Relaxed structures: CaMoO4

In CaMoO4, every Mo atom was replaced by Se or W. Each began in the structure of CaMoO4, and the atoms and the lattice relaxed within its symmetry.

CaSeO4 (I41/a), relaxed in PBEsol (VASP):
{"group": "I4_1/a", "origin": 2, "cell": {"a": 5.054, "c": 11.589}, "sites": [["Ca", "4b", 0, 0.25, 0.625], ["O", "16f", 0.1355, 0.4929, 0.2025], ["Se", "4a", 0, 0.25, 0.125]]}

CaSeO4 (I41/a), relaxed in LDA (GPAW):
{"group": "I4_1/a", "origin": 2, "cell": {"a": 4.99, "c": 11.357}, "sites": [["Ca", "4b", 0, 0.25, 0.625], ["O", "16f", 0.1375, 0.4932, 0.2035], ["Se", "4a", 0, 0.25, 0.125]]}

CaSeO4 (I41/a), held on the lattice of CaMoO4, relaxed in PBEsol (VASP):
{"group": "I4_1/a", "origin": 2, "cell": {"a": 5.21, "c": 11.306}, "sites": [["Ca", "4b", 0, 0.25, 0.625], ["O", "16f", 0.1296, 0.4888, 0.2038], ["Se", "4a", 0, 0.25, 0.125]]}

CaSeO4 (I41/a), held on the lattice of CaMoO4, relaxed in LDA (GPAW):
{"group": "I4_1/a", "origin": 2, "cell": {"a": 5.126, "c": 11.085}, "sites": [["Ca", "4b", 0, 0.25, 0.625], ["O", "16f", 0.1335, 0.4893, 0.2047], ["Se", "4a", 0, 0.25, 0.125]]}
